Relaxed structures: KNbO3

A uniaxial stress strained KNbO3 along [0001]. Positive strain is tensile. Indices refer to the conventional cell of the ordered crystal (R3m). On the cubic axes of the simpler crystal in which K and Nb aren't told apart, [0001] is of the type <111>. The atoms and the rest of the lattice relaxed, so that the only stress is the imposed one.

KNbO3 (R3m), -0.5% uniaxial strain along [0001], relaxed in PBEsol (VASP):
{"group": "R3m", "cell": {"a": 5.663, "c": 6.911}, "sites": [["K", "3a", 0, 0, 0.015], ["Nb", "3a", 0, 0, 0.5046], ["O", "9b", 0.001, 0.5005, 0.029]]}

KNbO3 (R3m), -0.5% uniaxial strain along [0001], relaxed in PBE (Quantum ESPRESSO):
{"group": "R3m", "cell": {"a": 5.737, "c": 7.022}, "sites": [["K", "3a", 0, 0, 0.013], ["Nb", "3a", 0, 0, 0.4999], ["O", "9b", 0.0035, 0.5017, 0.0312]]}

KNbO3 (R3m), +0.5% uniaxial strain along [0001], relaxed in PBEsol (VASP):
{"group": "R3m", "cell": {"a": 5.65, "c": 6.98}, "sites": [["K", "3a", 0, 0, 0.9856], ["Nb", "3a", 0, 0, 0.4962], ["O", "9b", 0.1672, 0.3343, 0.3039]]}

KNbO3 (R3m), +0.5% uniaxial strain along [0001], relaxed in PBE (Quantum ESPRESSO):
{"group": "R3m", "cell": {"a": 5.728, "c": 7.093}, "sites": [["K", "3a", 0, 0, 0.9876], ["Nb", "3a", 0, 0, 0.5011], ["O", "9b", 0.1684, 0.3368, 0.3016]]}

KNbO3 (R3m), +1% uniaxial strain along [0001], relaxed in PBEsol (VASP):
{"group": "R3m", "cell": {"a": 5.645, "c": 7.015}, "sites": [["K", "3a", 0, 0, 0.9859], ["Nb", "3a", 0, 0, 0.4967], ["O", "9b", 0.1672, 0.3343, 0.3036]]}

KNbO3 (R3m), +1% uniaxial strain along [0001], other dimensions held, relaxed in PBEsol (VASP):
{"group": "R3m", "cell": {"a": 5.656, "c": 7.015}, "sites": [["K", "3a", 0, 0, 0.9861], ["Nb", "3a", 0, 0, 0.4971], ["O", "9b", 0.1674, 0.3347, 0.3034]]}

KNbO3 (R3m), +1% uniaxial strain along [0001], other dimensions held, relaxed in PBE (Quantum ESPRESSO):
{"group": "R3m", "cell": {"a": 5.733, "c": 7.128}, "sites": [["K", "3a", 0, 0, 0.9881], ["Nb", "3a", 0, 0, 0.5016], ["O", "9b", 0.1686, 0.3372, 0.3013]]}
